Relaxed structures: FeCr2O4

A uniaxial stress strained FeCr2O4 along [110]. Positive strain is tensile. The atoms and the rest of the lattice relaxed, so that the only stress is the imposed one.

FeCr2O4 (Fd-3m), -2% uniaxial strain along [110], spin-polarized, relaxed in PBEsol:
{"group": "Imma", "cell": {"a": 5.731, "b": 5.872, "c": 8.346}, "sites": [["Cr", "4b", 0, 0, 0.5], ["Cr", "4c", 0.25, 0.25, 0.25], ["Fe", "4e", 0, 0.25, 0.8719], ["O", "8h", 0, 0.02, 0.2628], ["O", "8i", 0.2306, 0.25, 0.4876]]}

FeCr2O4 (Fd-3m), -1% uniaxial strain along [110], spin-polarized, relaxed in PBEsol:
{"group": "Imma", "cell": {"a": 5.789, "b": 5.86, "c": 8.308}, "sites": [["Cr", "4b", 0, 0, 0.5], ["Cr", "4c", 0.25, 0.25, 0.25], ["Fe", "4e", 0, 0.25, 0.8734], ["O", "8h", 0, 0.0209, 0.2619], ["O", "8i", 0.2294, 0.25, 0.4883]]}

FeCr2O4 (Fd-3m), +1% uniaxial strain along [110], spin-polarized, relaxed in PBEsol:
{"group": "Imma", "cell": {"a": 5.836, "b": 5.906, "c": 8.232}, "sites": [["Cr", "4b", 0, 0, 0.5], ["Cr", "4c", 0.25, 0.25, 0.25], ["Fe", "4e", 0, 0.25, 0.8735], ["O", "8h", 0, 0.023, 0.2601], ["O", "8i", 0.2273, 0.25, 0.49]]}

FeCr2O4 (Fd-3m), +2% uniaxial strain along [110], spin-polarized, relaxed in PBEsol:
{"group": "Imma", "cell": {"a": 5.825, "b": 5.965, "c": 8.193}, "sites": [["Cr", "4b", 0, 0, 0.5], ["Cr", "4c", 0.25, 0.25, 0.25], ["Fe", "4e", 0, 0.25, 0.872], ["O", "8h", 0, 0.0241, 0.2593], ["O", "8i", 0.2265, 0.25, 0.491]]}

FeCr2O4 (Fd-3m), +2% uniaxial strain along [110], other dimensions held, spin-polarized, relaxed in PBEsol:
{"group": "Imma", "cell": {"a": 5.848, "b": 5.965, "c": 8.27}, "sites": [["Cr", "4b", 0, 0, 0.5], ["Cr", "4c", 0.25, 0.25, 0.25], ["Fe", "4e", 0, 0.25, 0.8726], ["O", "8h", 0, 0.0237, 0.2603], ["O", "8i", 0.2269, 0.25, 0.4899]]}
